Relaxed structures: TiSb2

Films of TiSb2 with (101) faces were cut to different thicknesses. Each has the bulk's composition, and bare surfaces. The in-plane lattice was held at the bulk's, and all atoms relaxed.

TiSb2 (I4/mcm), relaxed in PBEsol:
{"group": "I4/mcm", "cell": {"a": 6.638, "c": 5.707}, "sites": [["Sb", "8h", 0.1529, 0.3471, 0], ["Ti", "4a", 0, 0, 0.25]]}

The (101) surface of TiSb2 (I4/mcm), 4.3 Å film, relaxed in PBEsol:
6
Lattice="5.4932 0.0002 0 -1.4826 5.2893 0 0 0 16.0041" pbc="T T F"
Sb 1.792 1.374 6.318
Ti 0.842 3.9 7.031
Sb 3.544 4.366 7.348
Sb 4.915 1.716 8.656
Ti 2.124 2.181 8.973
Sb 1.174 4.708 9.686

The (101) surface of TiSb2 (I4/mcm), 6.5 Å film, relaxed in PBEsol:
9
Lattice="5.4932 0.0002 0 -1.4826 5.2893 0 0 0 18.168" pbc="T T F"
Sb 2.085 1.24 6.533
Ti 0.88 3.673 7.057
Sb 3.56 4.284 7.196
Sb 4.909 1.689 8.453
Ti 2.222 2.476 9.084
Sb 0.739 4.85 9.715
Sb 3.602 4.252 10.971
Ti 3.737 1.507 11.111
Sb 1.069 2.01 11.635

The (101) surface of TiSb2 (I4/mcm), 8.7 Å film, relaxed in PBEsol:
12
Lattice="5.4932 0.0002 0 -1.4826 5.2893 0 0 0 20.3319" pbc="T T F"
Sb 2.1 1.198 6.584
Ti 0.851 3.609 7.031
Sb 3.527 4.235 7.251
Sb 4.886 1.648 8.456
Ti 2.146 2.492 9.179
Sb 0.705 4.948 9.514
Sb 3.743 4.174 10.818
Ti 3.785 1.341 11.153
Sb 1.045 2.185 11.876
Sb 0.922 4.887 13.081
Ti 5.08 0.224 13.301
Sb 3.832 2.635 13.748

The (101) surface of TiSb2 (I4/mcm), 10.8 Å film, relaxed in PBEsol:
15
Lattice="5.4932 0.0002 0 -1.4826 5.2893 0 0 0 22.4957" pbc="T T F"
Sb 2.149 1.214 6.547
Ti 0.901 3.617 7.009
Sb 3.577 4.238 7.226
Sb 4.938 1.648 8.494
Ti 2.204 2.488 9.141
Sb 0.738 4.931 9.516
Sb 3.753 4.216 10.83
Ti 3.722 1.375 11.248
Sb 0.957 2.171 11.666
Sb 0.976 4.75 12.98
Ti 5.204 0.213 13.355
Sb 3.658 2.619 14.002
Sb 1.025 2.008 15.27
Ti -0.333 4.552 15.487
Sb 2.51 5.106 15.948
